Relaxed structures: OsTcO6

Hydrostatic pressure was applied to OsTcO6. The atoms and the lattice relaxed at each pressure.

OsTcO6 (P4/mmm), relaxed in PBEsol (Quantum ESPRESSO) (doubtful):
{"group": "P4/mmm", "cell": {"a": 5.267, "c": 3.718}, "sites": [["O", "1a", 0, 0, 0], ["O", "1c", 0.5, 0.5, 0], ["O", "4k", 0.2494, 0.2494, 0.5], ["Os", "1b", 0, 0, 0.5], ["Tc", "1d", 0.5, 0.5, 0.5]]}

OsTcO6 (P4/mmm), at 4 GPa, relaxed in PBEsol (Quantum ESPRESSO) (doubtful):
{"group": "P4/mmm", "cell": {"a": 5.239, "c": 3.699}, "sites": [["O", "1a", 0, 0, 0], ["O", "1c", 0.5, 0.5, 0], ["O", "4k", 0.2495, 0.2495, 0.5], ["Os", "1b", 0, 0, 0.5], ["Tc", "1d", 0.5, 0.5, 0.5]]}

OsTcO6 (P4/mmm), at 8 GPa, relaxed in PBEsol (Quantum ESPRESSO) (doubtful):
{"group": "P4/mmm", "cell": {"a": 5.213, "c": 3.68}, "sites": [["O", "1a", 0, 0, 0], ["O", "1c", 0.5, 0.5, 0], ["O", "4k", 0.2496, 0.2496, 0.5], ["Os", "1b", 0, 0, 0.5], ["Tc", "1d", 0.5, 0.5, 0.5]]}

OsTcO6 (P4/mmm), at 16 GPa, relaxed in PBEsol (Quantum ESPRESSO) (doubtful):
{"group": "P4/mmm", "cell": {"a": 5.167, "c": 3.648}, "sites": [["O", "1a", 0, 0, 0], ["O", "1c", 0.5, 0.5, 0], ["O", "4k", 0.2498, 0.2498, 0.5], ["Os", "1b", 0, 0, 0.5], ["Tc", "1d", 0.5, 0.5, 0.5]]}
